Relaxed structures: Ba3ZrFe2O9

The amount of S in Ba3ZrFe2O9 was varied, by putting it in place of one O atom (next to 2 Fe) in cells of 45 and 15 atoms. In each cell the atoms and the lattice relaxed.

Ba3ZrFe2O9 (P-3m1), spin-polarized, relaxed in PBEsol:
{"group": "P-3m1", "cell": {"a": 5.625, "c": 6.904}, "sites": [["Ba", "1a", 0, 0, 0], ["Ba", "2d", "1/3", "2/3", 0.3245], ["Fe", "2d", "1/3", "2/3", 0.8389], ["O", "3e", 0, 0.5, 0], ["O", "6i", 0.1731, 0.3462, 0.6762], ["Zr", "1b", 0, 0, 0.5]]}

Ba3ZrFe2O9 (P-3m1), spin-polarized, relaxed in HSE06:
{"group": "P-3m1", "cell": {"a": 5.688, "c": 6.971}, "sites": [["Ba", "1a", 0, 0, 0], ["Ba", "2d", "1/3", "2/3", 0.3249], ["Fe", "2d", "1/3", "2/3", 0.8326], ["O", "3e", 0, 0.5, 0], ["O", "6i", 0.1718, 0.3436, 0.6746], ["Zr", "1b", 0, 0, 0.5]]}

Ba3ZrFe2O9 (P-3m1), spin-polarized, relaxed in HISS:
{"group": "P-3m1", "cell": {"a": 5.679, "c": 6.965}, "sites": [["Ba", "1a", 0, 0, 0], ["Ba", "2d", "1/3", "2/3", 0.3255], ["Fe", "2d", "1/3", "2/3", 0.8295], ["O", "3e", 0, 0.5, 0], ["O", "6i", 0.1717, 0.3433, 0.6744], ["Zr", "1b", 0, 0, 0.5]]}

S substituting for O (next to 2 Fe) in Ba3ZrFe2O9 (P-3m1), 3.7% S, spin-polarized, relaxed in r2SCAN (doubtful: the cells may differ in a second way, such as a distortion that only some of them made, so their differences needn't come from the stated change):
45
Lattice="5.8367 0.0537 7.1744 -2.7805 5.1742 7.1005 -2.7079 -4.9403 6.9653" pbc="T T T"
Zr 0.063 0.048 3.492
O -1.487 -0.787 4.671
O 1.484 -0.838 4.69
O 0.019 1.721 4.805
O -1.5 -2.226 6.845
O 2.954 -0.197 6.949
O 1.607 -2.408 7.053
Ba 0.116 0.096 7.08
Ba 5.685 0.057 7.149
O -1.374 2.599 7.107
O -2.722 0.388 7.211
O 1.732 2.418 7.316
Fe -2.714 1.865 8.19
Fe 0.286 -3.156 8.408
Fe 3.005 1.894 8.422
Ba -2.679 -1.501 9.244
O -1.212 -3.893 9.339
O -2.72 3.528 9.332
Ba 3.053 -1.554 9.394
O 0.213 -1.529 9.355
O 4.386 1.015 9.423
O -1.252 1.03 9.47
O 1.719 0.978 9.489
Ba 0.148 3.395 9.545
Zr 0.169 0.143 10.668
O -4.097 -0.742 11.692
Ba -2.697 1.971 11.716
O 3.047 -3.269 11.831
O -1.264 -0.855 11.787
Ba 0.204 -3.248 11.881
O 1.682 -0.769 11.912
O 0.172 1.838 11.928
Ba 3.016 1.799 11.94
O 1.502 4.247 11.905
Fe -2.762 -1.592 12.717
Fe 3.064 -1.649 12.913
Fe 0.165 3.501 13.071
O 1.68 -2.347 14.15
S -2.628 0.213 14.113
Ba 0.384 0.188 14.186
O 1.644 2.71 14.218
O 0.314 -1.426 16.469
O -1.159 1.168 16.534
O 1.787 1.173 16.53
Zr 0.29 0.24 17.7

S substituting for O (next to 2 Fe) in Ba3ZrFe2O9 (P-3m1), 3.7% S, spin-polarized, relaxed in PBEsol (doubtful: the cells may differ in a second way, such as a distortion that only some of them made, so their differences needn't come from the stated change):
45
Lattice="5.6885 0.091 7.0254 -2.7804 5.1204 7.0375 -2.7532 -4.8909 6.8873" pbc="T T T"
Zr 0.034 0.058 3.443
O 1.457 -0.847 4.648
O -1.474 -0.794 4.651
O 0.014 1.702 4.723
O 2.841 -0.134 6.849
O -1.473 -2.253 6.852
O 1.448 -2.363 7.006
Ba 0.052 0.107 6.983
Ba 5.539 0.08 7.003
O -1.344 2.577 6.961
O -2.738 0.347 7.118
O 1.576 2.466 7.115
Fe -2.746 1.83 8.113
Fe 0.15 -3.081 8.204
Fe 2.864 1.898 8.236
O -1.276 -3.863 9.217
Ba -2.736 -1.496 9.176
O 0.089 -1.488 9.244
Ba 2.902 -1.518 9.237
O -2.737 3.477 9.221
O 1.577 1.007 9.316
O 4.231 1.025 9.257
O -1.354 1.06 9.318
Ba 0.073 3.389 9.418
Zr 0.069 0.155 10.523
O -4.115 -0.76 11.578
O -1.373 -0.815 11.637
Ba -2.75 1.945 11.587
Ba 0.086 -3.182 11.678
O 2.906 -3.19 11.663
O 1.561 -0.72 11.736
O 1.414 4.247 11.738
Ba 2.889 1.822 11.755
O 0.06 1.857 11.784
Fe -2.8 -1.597 12.65
Fe 2.928 -1.593 12.756
Fe 0.069 3.504 12.891
O 1.519 -2.293 13.94
S -2.715 0.222 13.946
Ba 0.253 0.225 13.989
O 1.506 2.712 14.015
O 0.132 -1.396 16.216
O -1.315 1.203 16.314
O 1.598 1.178 16.292
Zr 0.129 0.267 17.458

S substituting for O (next to 2 Fe) in Ba3ZrFe2O9 (P-3m1), 3.7% S, spin-polarized, relaxed in HISS (doubtful: the cells may differ in a second way, such as a distortion that only some of them made, so their differences needn't come from the stated change):
45
Lattice="5.9445 0.049 7.2652 -2.6932 5.1853 7.074 -2.6055 -4.9323 6.9326" pbc="T T T"
Zr 0.118 0.045 3.461
O -1.454 -0.787 4.612
O 1.516 -0.827 4.678
O 0.104 1.699 4.744
O -1.461 -2.187 6.752
O 3.043 -0.233 6.972
O 1.693 -2.38 7.051
Ba 0.215 0.101 7.091
O -1.263 2.582 7.13
Ba 5.775 0.044 7.215
O -2.613 0.434 7.209
O 1.892 2.388 7.429
Fe -2.515 1.843 8.26
Fe 0.501 -3.112 8.486
Fe 3.149 1.904 8.516
O -1.055 -3.978 9.206
Ba -2.549 -1.507 9.178
O -2.589 3.515 9.316
O 0.326 -1.498 9.437
Ba 3.21 -1.534 9.457
O -1.086 1.029 9.503
O 4.548 1.009 9.486
O 1.885 0.988 9.569
Ba 0.308 3.394 9.563
Zr 0.313 0.156 10.72
O -3.987 -0.737 11.633
Ba -2.571 1.993 11.692
O 3.2 -3.278 11.881
Ba 0.374 -3.224 11.936
O -1.12 -0.753 11.908
O 0.326 1.872 11.94
O 1.63 4.257 11.919
O 1.827 -0.758 11.961
Ba 3.165 1.784 11.989
Fe -2.676 -1.619 12.627
Fe 3.226 -1.654 12.93
Fe 0.253 3.544 12.995
S -2.434 0.227 14.094
O 1.885 -2.341 14.189
Ba 0.6 0.207 14.232
O 1.841 2.718 14.26
O 0.569 -1.404 16.498
O -0.881 1.191 16.555
O 2.052 1.178 16.601
Zr 0.538 0.252 17.726

S substituting for O (next to 2 Fe) in Ba3ZrFe2O9 (P-3m1), 11.1% S, spin-polarized, relaxed in r2SCAN:
{"group": "C2/m", "cell": {"a": 10.299, "b": 5.748, "c": 7.118, "beta": 92.4}, "sites": [["Ba", "2a", 0, 0, 0], ["Ba", "4i", 0.1736, 0.5, 0.3422], ["Fe", "4i", 0.1847, 0.5, 0.825], ["O", "4e", 0.25, 0.25, 0], ["O", "4i", 0.1596, 0, 0.3203], ["O", "8j", 0.0978, 0.2573, 0.664], ["S", "2b", 0, 0.5, 0], ["Zr", "2c", 0, 0, 0.5]]}

S substituting for O (next to 2 Fe) in Ba3ZrFe2O9 (P-3m1), 11.1% S, spin-polarized, relaxed in PBEsol:
{"group": "C2/m", "cell": {"a": 10.196, "b": 5.68, "c": 7.026, "beta": 92.4}, "sites": [["Ba", "2a", 0, 0, 0], ["Ba", "4i", 0.1743, 0.5, 0.343], ["Fe", "4i", 0.1829, 0.5, 0.8286], ["O", "4e", 0.25, 0.25, 0], ["O", "4i", 0.1599, 0, 0.3205], ["O", "8j", 0.0979, 0.2586, 0.6659], ["S", "2b", 0, 0.5, 0], ["Zr", "2c", 0, 0, 0.5]]}

S substituting for O (next to 2 Fe) in Ba3ZrFe2O9 (P-3m1), 11.1% S, spin-polarized, relaxed in HSE06:
{"group": "C2/m", "cell": {"a": 10.28, "b": 5.744, "c": 7.144, "beta": 92.58}, "sites": [["Ba", "2a", 0, 0, 0], ["Ba", "4i", 0.1736, 0.5, 0.342], ["Fe", "4i", 0.1856, 0.5, 0.8194], ["O", "4e", 0.25, 0.25, 0], ["O", "4i", 0.1583, 0, 0.3215], ["O", "8j", 0.0977, 0.2567, 0.6628], ["S", "2b", 0, 0.5, 0], ["Zr", "2c", 0, 0, 0.5]]}

S substituting for O (next to 2 Fe) in Ba3ZrFe2O9 (P-3m1), 11.1% S, spin-polarized, relaxed in HISS:
{"group": "C2/m", "cell": {"a": 10.238, "b": 5.735, "c": 7.156, "beta": 92.6}, "sites": [["Ba", "2a", 0, 0, 0], ["Ba", "4i", 0.173, 0.5, 0.342], ["Fe", "4i", 0.1854, 0.5, 0.8155], ["O", "4e", 0.25, 0.25, 0], ["O", "4i", 0.1582, 0, 0.3222], ["O", "8j", 0.0974, 0.2568, 0.6625], ["S", "2b", 0, 0.5, 0], ["Zr", "2c", 0, 0, 0.5]]}
